Relaxed structures: MnPd4Cu4

The outermost plane of Cu on both faces of a (110) film of MnPd4Cu4 was replaced by Zn, Ag or Au. The film has 18 atoms in its cell. They relaxed, at the in-plane lattice that an earlier step gave it.

A (110) film of MnPd4Cu4, about 11 Å thick (on the ordered crystal's own axes), spin-polarized, relaxed in PBEsol:
18
Lattice="3.8013 0 0 -1.9007 5.557 0 0 0 22.2229" pbc="T T F"
Pd 1.901 1.775 6.549
Pd 0 3.782 6.549
Cu 0 0 6.606
Mn 1.901 0 8.329
Cu 0 1.857 8.318
Cu 1.901 3.7 8.318
Pd 1.901 1.787 10.132
Pd 0 3.77 10.132
Cu 0 0 10.159
Cu 1.901 0 12.064
Pd 0 1.787 12.091
Pd 1.901 3.77 12.091
Mn 0 0 13.894
Cu 1.901 1.857 13.905
Cu 0 3.7 13.905
Cu 1.901 0 15.617
Pd 0 1.775 15.674
Pd 1.901 3.782 15.674

A (110) film of MnPd4Cu4, about 11 Å thick (on the ordered crystal's own axes), spin-polarized, relaxed in r2SCAN:
18
Lattice="3.8013 0 0 -1.9007 5.557 0 0 0 22.2229" pbc="T T F"
Pd 1.901 1.764 6.445
Pd 0 3.793 6.445
Cu 0 0 6.512
Mn 1.901 0 8.276
Cu 0 1.88 8.255
Cu 1.901 3.677 8.255
Pd 1.901 1.782 10.113
Pd 0 3.775 10.113
Cu 0 0 10.153
Cu 1.901 0 12.07
Pd 0 1.782 12.11
Pd 1.901 3.775 12.11
Mn 0 0 13.947
Cu 1.901 1.88 13.968
Cu 0 3.677 13.968
Cu 1.901 0 15.711
Pd 0 1.764 15.777
Pd 1.901 3.793 15.777

A (110) film of MnPd4Cu4, about 11 Å thick (on the ordered crystal's own axes), with Zn for the outermost Cu, spin-polarized, relaxed in PBEsol:
18
Lattice="3.8013 0 0 -1.9007 5.557 0 0 0 22.1259" pbc="T T F"
Zn 0 0 6.33
Pd 1.901 1.749 6.478
Pd 0 3.808 6.478
Mn 1.901 0 8.298
Cu 0 1.854 8.258
Cu 1.901 3.703 8.258
Cu 0 0 10.112
Pd 1.901 1.79 10.075
Pd 0 3.768 10.075
Cu 1.901 0 12.014
Pd 0 1.79 12.051
Pd 1.901 3.768 12.051
Mn 0 0 13.828
Cu 1.901 1.854 13.868
Cu 0 3.703 13.868
Pd 0 1.749 15.648
Pd 1.901 3.808 15.648
Zn 1.901 0 15.796

A (110) film of MnPd4Cu4, about 11 Å thick (on the ordered crystal's own axes), with Zn for the outermost Cu, spin-polarized, relaxed in r2SCAN:
18
Lattice="3.8013 0 0 -1.9007 5.557 0 0 0 22.1259" pbc="T T F"
Zn 0 0 6.214
Pd 1.901 1.734 6.381
Pd 0 3.823 6.381
Mn 1.901 0 8.246
Cu 0 1.88 8.199
Cu 1.901 3.677 8.199
Cu 0 0 10.106
Pd 1.901 1.785 10.055
Pd 0 3.772 10.055
Cu 1.901 0 12.02
Pd 0 1.785 12.071
Pd 1.901 3.772 12.071
Mn 0 0 13.88
Cu 1.901 1.88 13.927
Cu 0 3.677 13.927
Pd 0 1.734 15.745
Pd 1.901 3.823 15.745
Zn 1.901 0 15.912

A (110) film of MnPd4Cu4, about 11 Å thick (on the ordered crystal's own axes), with Ag for the outermost Cu, spin-polarized, relaxed in PBEsol:
18
Lattice="3.8013 0 0 -1.9007 5.557 0 0 0 22.1259" pbc="T T F"
Ag 0 0 6.217
Pd 1.901 1.863 6.52
Pd 0 3.694 6.52
Mn 1.901 0 8.247
Cu 0 1.83 8.297
Cu 1.901 3.727 8.297
Cu 0 0 10.112
Pd 1.901 1.783 10.082
Pd 0 3.774 10.082
Cu 1.901 0 12.014
Pd 0 1.783 12.044
Pd 1.901 3.774 12.044
Cu 1.901 1.83 13.829
Cu 0 3.727 13.829
Mn 0 0 13.879
Pd 0 1.863 15.605
Pd 1.901 3.694 15.605
Ag 1.901 0 15.909

A (110) film of MnPd4Cu4, about 11 Å thick (on the ordered crystal's own axes), with Ag for the outermost Cu, spin-polarized, relaxed in r2SCAN:
18
Lattice="3.8013 0 0 -1.9007 5.557 0 0 0 22.1259" pbc="T T F"
Ag 0 0 6.061
Pd 1.901 1.857 6.428
Pd 0 3.7 6.428
Mn 1.901 0 8.184
Cu 0 1.857 8.246
Cu 1.901 3.7 8.246
Cu 0 0 10.096
Pd 1.901 1.774 10.065
Pd 0 3.783 10.065
Cu 1.901 0 12.029
Pd 0 1.774 12.061
Pd 1.901 3.783 12.061
Mn 0 0 13.942
Cu 1.901 1.857 13.88
Cu 0 3.7 13.88
Pd 0 1.857 15.698
Pd 1.901 3.7 15.698
Ag 1.901 0 16.065

A (110) film of MnPd4Cu4, about 11 Å thick (on the ordered crystal's own axes), with Au for the outermost Cu, spin-polarized, relaxed in PBEsol:
18
Lattice="3.8013 0 0 -1.9007 5.557 0 0 0 22.1259" pbc="T T F"
Au 0 0 6.326
Pd 1.901 1.87 6.476
Pd 0 3.687 6.476
Mn 1.901 0 8.24
Cu 0 1.856 8.295
Cu 1.901 3.701 8.295
Cu 0 0 10.11
Pd 1.901 1.779 10.083
Pd 0 3.778 10.083
Cu 1.901 0 12.016
Pd 0 1.779 12.043
Pd 1.901 3.778 12.043
Cu 1.901 1.856 13.83
Cu 0 3.701 13.83
Mn 0 0 13.886
Pd 0 1.87 15.65
Pd 1.901 3.687 15.65
Au 1.901 0 15.8

A (110) film of MnPd4Cu4, about 11 Å thick (on the ordered crystal's own axes), with Au for the outermost Cu, spin-polarized, relaxed in r2SCAN:
18
Lattice="3.8013 0 0 -1.9007 5.557 0 0 0 22.1259" pbc="T T F"
Au 0 0 6.212
Pd 1.901 1.871 6.376
Pd 0 3.686 6.376
Mn 1.901 0 8.179
Cu 0 1.881 8.241
Cu 1.901 3.676 8.241
Cu 0 0 10.1
Pd 1.901 1.772 10.064
Pd 0 3.785 10.064
Cu 1.901 0 12.025
Pd 0 1.772 12.062
Pd 1.901 3.785 12.062
Mn 0 0 13.947
Cu 1.901 1.881 13.885
Cu 0 3.676 13.885
Pd 0 1.871 15.75
Pd 1.901 3.686 15.75
Au 1.901 0 15.914
